Relaxed structures: CaGa4O7

In CaGa4O7, one O atom in 14 (site 1 of 4) was replaced by P, S or Se. All runs used one cell of 24 atoms, in which the atoms and the lattice relaxed.

CaGa4O7 (C2/c), relaxed in r2SCAN+D3(BJ)-ATM:
{"group": "C2/c", "cell": {"a": 13.076, "b": 9.101, "c": 5.606, "beta": 104.75}, "sites": [["Ca", "4e", 0, 0.2069, 0.75], ["Ga", "8f", 0.1211, 0.4366, 0.2442], ["Ga", "8f", 0.1599, 0.0854, 0.3134], ["O", "4e", 0, 0.4638, 0.75], ["O", "8f", 0.1137, 0.25, 0.1345], ["O", "8f", 0.114, 0.0662, 0.5939], ["O", "8f", 0.1928, 0.4376, 0.58]]}

P substituting for O (site 1 of 4) in CaGa4O7 (C2/c), 1 in 14, spin-polarized, relaxed in r2SCAN:
24
Lattice="1.4529 0 -5.3195 -6.9103 -4.685 -0.1133 -6.9103 4.685 -0.1133" pbc="T T T"
O -11.05 -0.549 -5.162
O -2.803 0.551 -4.89
O -4.067 -2.371 -4.692
Ga -1.044 0.772 -4.283
Ga -4.12 -0.637 -4.154
Ga -7.521 -0.637 -4.052
O -5.821 0.204 -4.103
Ca -5.821 2.762 -4.103
Ga -10.597 0.772 -3.923
O -7.574 -2.371 -3.514
O -8.838 0.551 -3.316
O -0.591 -0.549 -3.044
O -3.51 -0.445 -2.379
O -11.585 0.581 -2.402
O -4.558 2.414 -2.108
Ga -1.819 -0.78 -1.683
Ga -8.486 0.745 -1.475
Ca -6.547 -3.159 -1.443
P -6.547 -0.367 -1.443
Ga -4.608 0.745 -1.412
Ga -11.275 -0.78 -1.204
O -8.536 2.414 -0.778
O -9.584 -0.445 -0.507
O -1.509 0.581 -0.484

P substituting for O (site 1 of 4) in CaGa4O7 (C2/c), 1 in 14, spin-polarized, relaxed in PBEsol:
24
Lattice="1.4545 0 -5.2994 -6.9102 -4.692 -0.1109 -6.9102 4.692 -0.1109" pbc="T T T"
O -11.063 -0.559 -5.131
O -2.804 0.565 -4.876
O -4.077 -2.385 -4.701
Ga -1.038 0.774 -4.269
Ga -4.119 -0.645 -4.16
O -5.819 0.215 -4.085
Ca -5.819 2.77 -4.085
Ga -7.519 -0.645 -4.011
Ga -10.601 0.774 -3.902
O -7.561 -2.385 -3.47
O -8.835 0.565 -3.295
O -0.576 -0.559 -3.04
O -3.514 -0.461 -2.378
O -11.59 0.596 -2.376
O -4.567 2.426 -2.119
Ga -1.814 -0.783 -1.681
Ca -6.547 -3.162 -1.436
P -6.547 -0.379 -1.436
Ga -8.484 0.751 -1.448
Ga -4.609 0.751 -1.424
Ga -11.279 -0.783 -1.191
O -8.527 2.426 -0.752
O -9.579 -0.461 -0.494
O -1.504 0.596 -0.495

P substituting for O (site 1 of 4) in CaGa4O7 (C2/c), 1 in 14, spin-polarized, relaxed in r2SCAN+D3(BJ)-ATM:
24
Lattice="1.4446 0 -5.307 -6.8894 -4.6714 -0.1182 -6.8894 4.6714 -0.1182" pbc="T T T"
O -11.027 -0.555 -5.158
O -2.8 0.558 -4.877
O -4.059 -2.365 -4.694
Ga -1.041 0.769 -4.271
Ga -4.109 -0.636 -4.149
O -5.806 0.207 -4.098
Ca -5.806 2.739 -4.098
Ga -7.503 -0.636 -4.048
Ga -10.571 0.769 -3.926
O -7.553 -2.365 -3.503
O -8.812 0.558 -3.32
O -0.585 -0.555 -3.039
O -3.502 -0.454 -2.376
O -11.548 0.589 -2.4
O -4.535 2.407 -2.118
Ga -1.812 -0.78 -1.679
Ga -8.468 0.745 -1.478
Ca -6.528 -3.142 -1.445
P -6.528 -0.36 -1.445
Ga -4.589 0.745 -1.411
Ga -11.244 -0.78 -1.211
O -8.522 2.407 -0.772
O -9.555 -0.454 -0.514
O -1.509 0.589 -0.49

S substituting for O (site 1 of 4) in CaGa4O7 (C2/c), 1 in 14, relaxed in r2SCAN:
24
Lattice="1.5455 0 -5.4047 -6.8286 -4.649 0.0209 -6.8286 4.649 0.0209" pbc="T T T"
O -10.799 -0.515 -5.005
O -2.701 0.54 -4.955
O -3.954 -2.34 -4.645
Ga -0.946 0.786 -4.343
Ga -4.072 -0.574 -4.2
O -5.669 0.39 -4.033
Ca -5.669 2.79 -4.033
Ga -7.267 -0.574 -3.865
Ga -10.393 0.786 -3.722
O -7.384 -2.34 -3.42
O -0.54 -0.515 -3.061
O -8.638 0.54 -3.11
O -3.456 -0.462 -2.389
O -11.388 0.547 -2.204
O -4.565 2.371 -1.987
Ga -1.761 -0.791 -1.705
Ga -4.542 0.675 -1.4
Ca -6.442 -3.183 -1.33
S -6.442 -0.473 -1.33
Ga -8.342 0.675 -1.26
Ga -11.124 -0.791 -0.955
O -8.32 2.371 -0.674
O -1.497 0.547 -0.456
O -9.428 -0.462 -0.271

S substituting for O (site 1 of 4) in CaGa4O7 (C2/c), 1 in 14, relaxed in PBEsol:
24
Lattice="1.5498 0 -5.3934 -6.8271 -4.651 0.0267 -6.8271 4.651 0.0267" pbc="T T T"
O -10.807 -0.526 -4.975
O -2.697 0.549 -4.953
O -3.964 -2.353 -4.656
Ga -0.937 0.787 -4.338
Ga -4.071 -0.579 -4.21
O -5.665 0.405 -4.018
Ca -5.665 2.792 -4.018
Ga -7.258 -0.579 -3.827
Ga -10.393 0.787 -3.699
O -7.366 -2.353 -3.381
O -0.523 -0.526 -3.062
O -8.632 0.549 -3.083
O -3.458 -0.477 -2.395
O -11.387 0.563 -2.173
O -4.566 2.382 -1.998
Ga -1.754 -0.792 -1.708
Ga -4.54 0.68 -1.415
Ca -6.44 -3.184 -1.322
S -6.44 -0.48 -1.322
Ga -8.339 0.68 -1.228
Ga -11.125 -0.792 -0.936
O -8.313 2.382 -0.646
O -1.492 0.563 -0.471
O -9.422 -0.477 -0.249

S substituting for O (site 1 of 4) in CaGa4O7 (C2/c), 1 in 14, relaxed in r2SCAN+D3(BJ)-ATM:
24
Lattice="1.5397 0 -5.3936 -6.8091 -4.6375 0.0191 -6.8091 4.6375 0.0191" pbc="T T T"
O -10.774 -0.52 -4.995
O -2.696 0.546 -4.946
O -3.944 -2.336 -4.644
Ga -0.942 0.784 -4.334
Ga -4.061 -0.573 -4.196
O -5.654 0.392 -4.026
Ca -5.654 2.778 -4.026
Ga -7.247 -0.573 -3.856
Ga -10.366 0.784 -3.718
O -7.365 -2.336 -3.408
O -0.534 -0.52 -3.057
O -8.613 0.546 -3.106
O -3.448 -0.469 -2.388
O -11.352 0.553 -2.196
O -4.546 2.366 -1.992
Ga -1.754 -0.79 -1.703
Ga -4.526 0.674 -1.401
Ca -6.424 -3.17 -1.329
S -6.424 -0.47 -1.329
Ga -8.322 0.674 -1.257
Ga -11.094 -0.79 -0.955
O -8.302 2.366 -0.667
O -1.496 0.553 -0.462
O -9.4 -0.469 -0.271

Se substituting for O (site 1 of 4) in CaGa4O7 (C2/c), 1 in 14, relaxed in r2SCAN:
24
Lattice="1.5367 0 -5.4218 -6.883 -4.6722 -0.0046 -6.883 4.6722 -0.0046" pbc="T T T"
O -10.923 -0.506 -5.079
O -2.722 0.537 -4.969
O -4.004 -2.352 -4.65
Ga -0.965 0.784 -4.359
Ga -4.122 -0.576 -4.214
O -5.73 0.399 -4.071
Ca -5.73 2.785 -4.071
Ga -7.339 -0.576 -3.928
Ga -10.496 0.784 -3.782
O -7.456 -2.352 -3.492
O -8.739 0.537 -3.173
O -0.538 -0.506 -3.063
O -3.466 -0.433 -2.419
O -11.475 0.54 -2.252
O -4.582 2.394 -2.008
Ga -1.783 -0.792 -1.724
Ca -6.499 -3.277 -1.36
Se -6.499 -0.512 -1.36
Ga -4.523 0.706 -1.397
Ga -8.475 0.706 -1.324
Ga -11.214 -0.792 -0.996
O -8.416 2.394 -0.712
O -1.523 0.54 -0.469
O -9.531 -0.433 -0.301

Se substituting for O (site 1 of 4) in CaGa4O7 (C2/c), 1 in 14, relaxed in PBEsol:
24
Lattice="1.5385 0 -5.4095 -6.8807 -4.673 -0.0018 -6.8807 4.673 -0.0018" pbc="T T T"
O -10.934 -0.518 -5.055
O -2.72 0.546 -4.963
O -4.02 -2.365 -4.669
Ga -0.956 0.785 -4.352
Ga -4.122 -0.582 -4.222
O -5.727 0.412 -4.059
Ca -5.727 2.779 -4.059
Ga -7.331 -0.582 -3.896
Ga -10.497 0.785 -3.766
O -7.434 -2.365 -3.449
O -8.734 0.546 -3.154
O -0.52 -0.518 -3.063
O -3.468 -0.451 -2.423
O -11.471 0.56 -2.223
O -4.581 2.404 -2.024
Ga -1.776 -0.793 -1.726
Ca -6.496 -3.274 -1.354
Se -6.496 -0.515 -1.354
Ga -4.517 0.712 -1.409
Ga -8.475 0.712 -1.299
Ga -11.216 -0.793 -0.983
O -8.411 2.404 -0.685
O -1.521 0.56 -0.485
O -9.524 -0.451 -0.285

Se substituting for O (site 1 of 4) in CaGa4O7 (C2/c), 1 in 14, relaxed in r2SCAN+D3(BJ)-ATM:
24
Lattice="1.5297 0 -5.4101 -6.8617 -4.6606 -0.0075 -6.8617 4.6606 -0.0075" pbc="T T T"
O -10.897 -0.512 -5.07
O -2.717 0.542 -4.959
O -3.995 -2.349 -4.652
Ga -0.962 0.782 -4.35
Ga -4.111 -0.575 -4.211
O -5.714 0.4 -4.065
Ca -5.714 2.771 -4.065
Ga -7.318 -0.575 -3.919
Ga -10.467 0.782 -3.78
O -7.434 -2.349 -3.479
O -8.712 0.542 -3.171
O -0.532 -0.512 -3.06
O -3.457 -0.441 -2.418
O -11.435 0.549 -2.244
O -4.562 2.39 -2.014
Ga -1.776 -0.792 -1.722
Ca -6.479 -3.263 -1.36
Se -6.479 -0.508 -1.36
Ga -4.504 0.706 -1.398
Ga -8.455 0.706 -1.322
Ga -11.183 -0.792 -0.998
O -8.396 2.39 -0.706
O -1.523 0.549 -0.476
O -9.502 -0.441 -0.302
